Relaxed structures: SrMgLaIn

In SrMgLaIn, every Mg atom was replaced by Al or Ag. Each began in the structure of SrMgLaIn, and the atoms and the lattice relaxed within its symmetry.

SrMgLaIn (P4mm), relaxed in optB88-vdW (VASP):
{"group": "P4mm", "cell": {"a": 3.991, "c": 8.178}, "sites": [["In", "1b", 0.5, 0.5, 0.2575], ["La", "1a", 0, 0, 0.4872], ["Mg", "1b", 0.5, 0.5, 0.7322], ["Sr", "1a", 0, 0, 0.0012]]}

SrMgLaIn (P4mm), relaxed in SCAN+rVV10 (VASP):
{"group": "P4mm", "cell": {"a": 4.002, "c": 8.126}, "sites": [["In", "1b", 0.5, 0.5, 0.2571], ["La", "1a", 0, 0, 0.4848], ["Mg", "1b", 0.5, 0.5, 0.7322], ["Sr", "1a", 0, 0, 0.0039]]}

SrMgLaIn (P4mm), relaxed in LAK (VASP):
{"group": "P4mm", "cell": {"a": 4.13, "c": 8.112}, "sites": [["In", "1b", 0.5, 0.5, 0.2601], ["La", "1a", 0, 0, 0.4918], ["Mg", "1b", 0.5, 0.5, 0.7303], ["Sr", "1a", 0, 0, 0.9958]]}

SrMgLaIn (P4mm), relaxed in HSE06 (our DFT code):
{"group": "P4mm", "cell": {"a": 4.038, "c": 8.143}, "sites": [["In", "1b", 0.5, 0.5, 0.2615], ["La", "1a", 0, 0, 0.4885], ["Mg", "1b", 0.5, 0.5, 0.7276], ["Sr", "1a", 0, 0, 0.0004]]}

SrAlLaIn (P4mm), unstable to distortion according to a learned potential, relaxed in PBEsol (our DFT code):
{"group": "P4mm", "cell": {"a": 3.822, "c": 8.007}, "sites": [["Al", "1b", 0.5, 0.5, 0.7337], ["In", "1b", 0.5, 0.5, 0.2522], ["La", "1a", 0, 0, 0.506], ["Sr", "1a", 0, 0, 0.9861]]}

SrAlLaIn (P4mm), unstable to distortion according to a learned potential, relaxed in optB88-vdW (VASP):
{"group": "P4mm", "cell": {"a": 3.889, "c": 8.029}, "sites": [["Al", "1b", 0.5, 0.5, 0.7345], ["In", "1b", 0.5, 0.5, 0.2512], ["La", "1a", 0, 0, 0.5059], ["Sr", "1a", 0, 0, 0.9864]]}

SrAlLaIn (P4mm), unstable to distortion according to a learned potential, relaxed in SCAN+rVV10 (VASP):
{"group": "P4mm", "cell": {"a": 3.917, "c": 7.901}, "sites": [["Al", "1b", 0.5, 0.5, 0.7313], ["In", "1b", 0.5, 0.5, 0.2552], ["La", "1a", 0, 0, 0.504], ["Sr", "1a", 0, 0, 0.9875]]}

SrAlLaIn (P4mm), unstable to distortion according to a learned potential, relaxed in LAK (VASP):
{"group": "P4mm", "cell": {"a": 3.952, "c": 8.132}, "sites": [["Al", "1b", 0.5, 0.5, 0.7371], ["In", "1b", 0.5, 0.5, 0.2489], ["La", "1a", 0, 0, 0.5098], ["Sr", "1a", 0, 0, 0.9823]]}

SrAlLaIn (P4mm), unstable to distortion according to a learned potential, relaxed in HSE06 (our DFT code):
{"group": "P4mm", "cell": {"a": 3.867, "c": 8.185}, "sites": [["Al", "1b", 0.5, 0.5, 0.7333], ["In", "1b", 0.5, 0.5, 0.2511], ["La", "1a", 0, 0, 0.5089], ["Sr", "1a", 0, 0, 0.9847]]}

SrAgLaIn (P4mm), relaxed in PBEsol (our DFT code):
{"group": "P4mm", "cell": {"a": 3.822, "c": 7.945}, "sites": [["Ag", "1b", 0.5, 0.5, 0.7304], ["In", "1b", 0.5, 0.5, 0.2584], ["La", "1a", 0, 0, 0.5061], ["Sr", "1a", 0, 0, 0.9832]]}

SrAgLaIn (P4mm), relaxed in optB88-vdW (VASP):
{"group": "P4mm", "cell": {"a": 3.865, "c": 8.053}, "sites": [["Ag", "1b", 0.5, 0.5, 0.7346], ["In", "1b", 0.5, 0.5, 0.2555], ["La", "1a", 0, 0, 0.5043], ["Sr", "1a", 0, 0, 0.9836]]}

SrAgLaIn (P4mm), relaxed in SCAN+rVV10 (VASP):
{"group": "P4mm", "cell": {"a": 3.862, "c": 7.977}, "sites": [["Ag", "1b", 0.5, 0.5, 0.7291], ["In", "1b", 0.5, 0.5, 0.2569], ["La", "1a", 0, 0, 0.5084], ["Sr", "1a", 0, 0, 0.9835]]}

SrAgLaIn (P4mm), relaxed in LAK (VASP):
{"group": "P4mm", "cell": {"a": 3.961, "c": 8.283}, "sites": [["Ag", "1b", 0.5, 0.5, 0.7357], ["In", "1b", 0.5, 0.5, 0.2549], ["La", "1a", 0, 0, 0.5018], ["Sr", "1a", 0, 0, 0.9856]]}

SrAgLaIn (P4mm), relaxed in HSE06 (our DFT code):
{"group": "P4mm", "cell": {"a": 3.848, "c": 8.363}, "sites": [["Ag", "1b", 0.5, 0.5, 0.7335], ["In", "1b", 0.5, 0.5, 0.2542], ["La", "1a", 0, 0, 0.5049], ["Sr", "1a", 0, 0, 0.9854]]}

SrAgLaIn (P4mm), held on the lattice of SrMgLaIn, relaxed in r2SCAN (our DFT code):
{"group": "P4mm", "cell": {"a": 4.03, "c": 8.184}, "sites": [["Ag", "1b", 0.5, 0.5, 0.7181], ["In", "1b", 0.5, 0.5, 0.2661], ["La", "1a", 0, 0, 0.5062], ["Sr", "1a", 0, 0, 0.9876]]}

SrAgLaIn (P4mm), held on the lattice of SrMgLaIn, relaxed in PBEsol (our DFT code):
{"group": "P4mm", "cell": {"a": 3.938, "c": 8.172}, "sites": [["Ag", "1b", 0.5, 0.5, 0.7204], ["In", "1b", 0.5, 0.5, 0.2656], ["La", "1a", 0, 0, 0.5068], ["Sr", "1a", 0, 0, 0.9852]]}

SrAgLaIn (P4mm), held on the lattice of SrMgLaIn, relaxed in optB88-vdW (VASP):
{"group": "P4mm", "cell": {"a": 3.991, "c": 8.18}, "sites": [["Ag", "1b", 0.5, 0.5, 0.727], ["In", "1b", 0.5, 0.5, 0.2614], ["La", "1a", 0, 0, 0.5044], ["Sr", "1a", 0, 0, 0.9853]]}

SrAgLaIn (P4mm), held on the lattice of SrMgLaIn, relaxed in SCAN+rVV10 (VASP):
{"group": "P4mm", "cell": {"a": 4.001, "c": 8.129}, "sites": [["Ag", "1b", 0.5, 0.5, 0.7172], ["In", "1b", 0.5, 0.5, 0.2673], ["La", "1a", 0, 0, 0.5081], ["Sr", "1a", 0, 0, 0.9855]]}

SrAgLaIn (P4mm), held on the lattice of SrMgLaIn, relaxed in LAK (VASP):
{"group": "P4mm", "cell": {"a": 4.13, "c": 8.101}, "sites": [["Ag", "1b", 0.5, 0.5, 0.7293], ["In", "1b", 0.5, 0.5, 0.2615], ["La", "1a", 0, 0, 0.4985], ["Sr", "1a", 0, 0, 0.9887]]}

SrAgLaIn (P4mm), held on the lattice of SrMgLaIn, relaxed in HSE06 (our DFT code):
{"group": "P4mm", "cell": {"a": 4.038, "c": 8.144}, "sites": [["Ag", "1b", 0.5, 0.5, 0.721], ["In", "1b", 0.5, 0.5, 0.2673], ["La", "1a", 0, 0, 0.4992], ["Sr", "1a", 0, 0, 0.9906]]}
